Tetragonal Li4TeO5 from first principles

This crystal was built from Ag4TeO5 (I4) by replacing Ag by Li.

We optimised the atoms and lattice with plane-wave r2SCAN in our DFT code, keeping the symmetry. We then ran the hybrid HSE06 (VASP) on the result. For comparison we relaxed it with PBEsol (our DFT code).

Computing times, on virtual CPUs of a shared AMD EPYC server
Method | k-points | One run
r2SCAN (our DFT code) | 8×8×8 | 68 s on 1 CPU
r2SCAN (VASP) | 8×8×8 | not given
PBEsol (our DFT code) | 8×8×8 | 39 s on 1 CPU
r2SCAN (our DFT code, second run) | 8×8×8 | 27 s on 1 CPU
HISS (our DFT code) | 4×4×4 | 49 s on 1 CPU
HSE06 (VASP) | 4×4×4 | not given
One run is the wall time to compute the 10-atom cell from scratch, at fixed geometry with those k-points, plus any analysis of its bands, orbitals and charges, which differs between methods.

The cell's proportions changed by 24% as it relaxed. Spin-orbit coupling is left out of the properties listed below, though the crystal holds Te.

Property | Method and value
Band gap (eV) | r2SCAN gives 3.44, HSE06 gives 4.51, PBEsol gives 2.67
Formation energy (eV/atom) | r2SCAN gives −1.887, PBEsol gives −1.792
Volume per atom (Å³) | r2SCAN gives 9.17, PBEsol gives 9.22
Harmonic-mean electron mass (m_e) | r2SCAN gives 0.697, PBEsol gives 0.684

In r2SCAN the gap is indirect; the valence edge is mainly O p; the conduction edge is mainly O p and Te s. The hybrid HSE06 in our DFT code has no result, as its relaxation didn't settle in 14 steps. The machine-learned potential MACE-MPA-0 has no result, as it relaxes the parent to another structure.

A sample of this composition has been made, with a cell that fits P-1 (Untenecker et al., 1987).

The crystal is tetragonal (I4/m). Its primitive cell in POSCAR format:
Li4TeO5
1.0
-3.3849 3.3849 2.0011
3.3849 -3.3849 2.0011
3.3849 3.3849 -2.0011
O Li Te
5 4 1
Direct
0.9578 0.9578 0
0.5394 0.7261 0.35
0.1895 0.5394 0.8133
0.3762 0.1895 0.65
0.7261 0.3762 0.1867
0.0715 0.2705 0.4264
0.6451 0.0715 0.8009
0.8442 0.6451 0.5736
0.2705 0.8442 0.1991
0.4578 0.4578 0